Relaxed structures: Nb2W5

Biaxial strain was applied to Nb2W5 in the (010) plane. Positive strain is tensile. Indices refer to the conventional cell of the ordered crystal (C2/m). On the cubic axes of the simpler crystal in which Nb and W aren't told apart, (010) is of the type {110}. The atoms and the rest of the lattice relaxed, so that the only stress is the imposed one.

Nb2W5 (C2/m), relaxed in PBE (SIESTA):
{"group": "C2/m", "cell": {"a": 9.653, "b": 4.554, "c": 5.34, "beta": 95.85}, "sites": [["Nb", "4i", 0.0718, 0, 0.784], ["W", "2d", 0, 0.5, 0.5], ["W", "4i", 0.1422, 0.5, 0.0738], ["W", "4i", 0.2159, 0, 0.355]]}

Nb2W5 (C2/m), -0.5% biaxial strain in the (010) plane, relaxed in PBEsol (VASP):
{"group": "C2/m", "cell": {"a": 9.498, "b": 4.523, "c": 5.254, "beta": 95.84}, "sites": [["Nb", "4i", 0.0718, 0, 0.7843], ["W", "2d", 0, 0.5, 0.5], ["W", "4i", 0.1423, 0.5, 0.0736], ["W", "4i", 0.2159, 0, 0.3553]]}

Nb2W5 (C2/m), -0.5% biaxial strain in the (010) plane, relaxed in PBE (SIESTA):
{"group": "C2/m", "cell": {"a": 9.604, "b": 4.575, "c": 5.313, "beta": 95.85}, "sites": [["Nb", "4i", 0.0718, 0, 0.7841], ["W", "2d", 0, 0.5, 0.5], ["W", "4i", 0.1422, 0.5, 0.0736], ["W", "4i", 0.216, 0, 0.3551]]}

Nb2W5 (C2/m), -1% biaxial strain in the (010) plane, relaxed in PBEsol (VASP):
{"group": "C2/m", "cell": {"a": 9.45, "b": 4.543, "c": 5.227, "beta": 95.84}, "sites": [["Nb", "4i", 0.0718, 0, 0.7844], ["W", "2d", 0, 0.5, 0.5], ["W", "4i", 0.1422, 0.5, 0.0735], ["W", "4i", 0.2159, 0, 0.3554]]}

Nb2W5 (C2/m), -1% biaxial strain in the (010) plane, relaxed in PBE (SIESTA):
{"group": "C2/m", "cell": {"a": 9.556, "b": 4.596, "c": 5.286, "beta": 95.85}, "sites": [["Nb", "4i", 0.0718, 0, 0.7842], ["W", "2d", 0, 0.5, 0.5], ["W", "4i", 0.1422, 0.5, 0.0736], ["W", "4i", 0.216, 0, 0.3552]]}

Nb2W5 (C2/m), -1.5% biaxial strain in the (010) plane, relaxed in PBEsol (VASP):
{"group": "C2/m", "cell": {"a": 9.403, "b": 4.564, "c": 5.201, "beta": 95.84}, "sites": [["Nb", "4i", 0.0718, 0, 0.7845], ["W", "2d", 0, 0.5, 0.5], ["W", "4i", 0.1422, 0.5, 0.0735], ["W", "4i", 0.2159, 0, 0.3555]]}

Nb2W5 (C2/m), -1.5% biaxial strain in the (010) plane, relaxed in PBE (SIESTA):
{"group": "C2/m", "cell": {"a": 9.508, "b": 4.617, "c": 5.26, "beta": 95.85}, "sites": [["Nb", "4i", 0.0718, 0, 0.7843], ["W", "2d", 0, 0.5, 0.5], ["W", "4i", 0.1422, 0.5, 0.0735], ["W", "4i", 0.216, 0, 0.3553]]}

Nb2W5 (C2/m), -1.5% biaxial strain in the (010) plane, other dimensions held, relaxed in PBEsol (VASP):
{"group": "C2/m", "cell": {"a": 9.403, "b": 4.502, "c": 5.201, "beta": 95.84}, "sites": [["Nb", "4i", 0.0717, 0, 0.7846], ["W", "2d", 0, 0.5, 0.5], ["W", "4i", 0.1423, 0.5, 0.0733], ["W", "4i", 0.2157, 0, 0.3556]]}

Nb2W5 (C2/m), -1.5% biaxial strain in the (010) plane, other dimensions held, relaxed in PBE (SIESTA):
{"group": "C2/m", "cell": {"a": 9.508, "b": 4.554, "c": 5.26, "beta": 95.85}, "sites": [["Nb", "4i", 0.0717, 0, 0.7844], ["W", "2d", 0, 0.5, 0.5], ["W", "4i", 0.1423, 0.5, 0.0735], ["W", "4i", 0.2158, 0, 0.3554]]}
